Relaxed structures: GaAlAs2

Biaxial strain was applied to GaAlAs2 in the (110) plane. Positive strain is tensile. Indices refer to the conventional cell of the ordered crystal (P-4m2). On the cubic axes of the simpler crystal in which Al and Ga aren't told apart, (110) is of the type {100}. The atoms and the rest of the lattice relaxed, so that the only stress is the imposed one.

GaAlAs2 (P-4m2), relaxed in PBEsol (GPAW):
{"group": "P-4m2", "cell": {"a": 4.024, "c": 5.681}, "sites": [["Al", "1a", 0, 0, 0], ["As", "2g", 0, 0.5, 0.2487], ["Ga", "1c", 0.5, 0.5, 0.5]]}

GaAlAs2 (P-4m2), relaxed in rev-vdW-DF2 (VASP):
{"group": "P-4m2", "cell": {"a": 4.042, "c": 5.706}, "sites": [["Al", "1a", 0, 0, 0], ["As", "2g", 0, 0.5, 0.2488], ["Ga", "1c", 0.5, 0.5, 0.5]]}

GaAlAs2 (P-4m2), relaxed in RPBE (SIESTA):
{"group": "P-4m2", "cell": {"a": 4.115, "c": 5.811}, "sites": [["Al", "1a", 0, 0, 0], ["As", "2g", 0, 0.5, 0.2461], ["Ga", "1c", 0.5, 0.5, 0.5]]}

GaAlAs2 (P-4m2), -1.2% biaxial strain in the (110) plane, relaxed in PBEsol (GPAW):
{"group": "C222", "cell": {"a": 5.623, "b": 5.757, "c": 5.613}, "sites": [["Al", "2a", 0, 0, 0], ["As", "4k", 0.25, 0.25, 0.7515], ["Ga", "2c", 0, 0.5, 0.5]]}

GaAlAs2 (P-4m2), -1.2% biaxial strain in the (110) plane, relaxed in rev-vdW-DF2 (VASP):
{"group": "C222", "cell": {"a": 5.648, "b": 5.78, "c": 5.638}, "sites": [["Al", "2a", 0, 0, 0], ["As", "4k", 0.25, 0.25, 0.7513], ["Ga", "2c", 0, 0.5, 0.5]]}

GaAlAs2 (P-4m2), -1.2% biaxial strain in the (110) plane, relaxed in RPBE (SIESTA):
{"group": "C222", "cell": {"a": 5.75, "b": 5.878, "c": 5.741}, "sites": [["Al", "2a", 0, 0, 0], ["As", "4k", 0.25, 0.25, 0.7539], ["Ga", "2c", 0, 0.5, 0.5]]}

GaAlAs2 (P-4m2), +1.2% biaxial strain in the (110) plane, relaxed in PBEsol (GPAW):
{"group": "C222", "cell": {"a": 5.624, "b": 5.759, "c": 5.749}, "sites": [["Al", "2a", 0, 0, 0], ["As", "4k", 0.25, 0.25, 0.2488], ["Ga", "2c", 0, 0.5, 0.5]]}

GaAlAs2 (P-4m2), +1.2% biaxial strain in the (110) plane, relaxed in rev-vdW-DF2 (VASP):
{"group": "C222", "cell": {"a": 5.652, "b": 5.786, "c": 5.775}, "sites": [["Al", "2a", 0, 0, 0], ["As", "4k", 0.25, 0.25, 0.2489], ["Ga", "2c", 0, 0.5, 0.5]]}

GaAlAs2 (P-4m2), +1.2% biaxial strain in the (110) plane, relaxed in RPBE (SIESTA):
{"group": "C222", "cell": {"a": 5.76, "b": 5.889, "c": 5.881}, "sites": [["Al", "2a", 0, 0, 0], ["As", "4k", 0.25, 0.25, 0.2462], ["Ga", "2c", 0, 0.5, 0.5]]}

GaAlAs2 (P-4m2), +2.4% biaxial strain in the (110) plane, relaxed in PBEsol (GPAW):
{"group": "C222", "cell": {"a": 5.555, "b": 5.828, "c": 5.817}, "sites": [["Al", "2a", 0, 0, 0], ["As", "4k", 0.25, 0.25, 0.249], ["Ga", "2c", 0, 0.5, 0.5]]}

GaAlAs2 (P-4m2), +2.4% biaxial strain in the (110) plane, relaxed in rev-vdW-DF2 (VASP):
{"group": "C222", "cell": {"a": 5.586, "b": 5.854, "c": 5.843}, "sites": [["Al", "2a", 0, 0, 0], ["As", "4k", 0.25, 0.25, 0.2489], ["Ga", "2c", 0, 0.5, 0.5]]}

GaAlAs2 (P-4m2), +2.4% biaxial strain in the (110) plane, relaxed in RPBE (SIESTA):
{"group": "C222", "cell": {"a": 5.699, "b": 5.959, "c": 5.95}, "sites": [["Al", "2a", 0, 0, 0], ["As", "4k", 0.25, 0.25, 0.2462], ["Ga", "2c", 0, 0.5, 0.5]]}

GaAlAs2 (P-4m2), +2.4% biaxial strain in the (110) plane, other dimensions held, relaxed in PBEsol (GPAW):
{"group": "C222", "cell": {"a": 5.691, "b": 5.828, "c": 5.817}, "sites": [["Al", "2a", 0, 0, 0], ["As", "4k", 0.25, 0.25, 0.2488], ["Ga", "2c", 0, 0.5, 0.5]]}

GaAlAs2 (P-4m2), +2.4% biaxial strain in the (110) plane, other dimensions held, relaxed in rev-vdW-DF2 (VASP):
{"group": "C222", "cell": {"a": 5.717, "b": 5.854, "c": 5.843}, "sites": [["Al", "2a", 0, 0, 0], ["As", "4k", 0.25, 0.25, 0.2487], ["Ga", "2c", 0, 0.5, 0.5]]}

GaAlAs2 (P-4m2), +2.4% biaxial strain in the (110) plane, other dimensions held, relaxed in RPBE (SIESTA):
{"group": "C222", "cell": {"a": 5.819, "b": 5.959, "c": 5.95}, "sites": [["Al", "2a", 0, 0, 0], ["As", "4k", 0.25, 0.25, 0.246], ["Ga", "2c", 0, 0.5, 0.5]]}
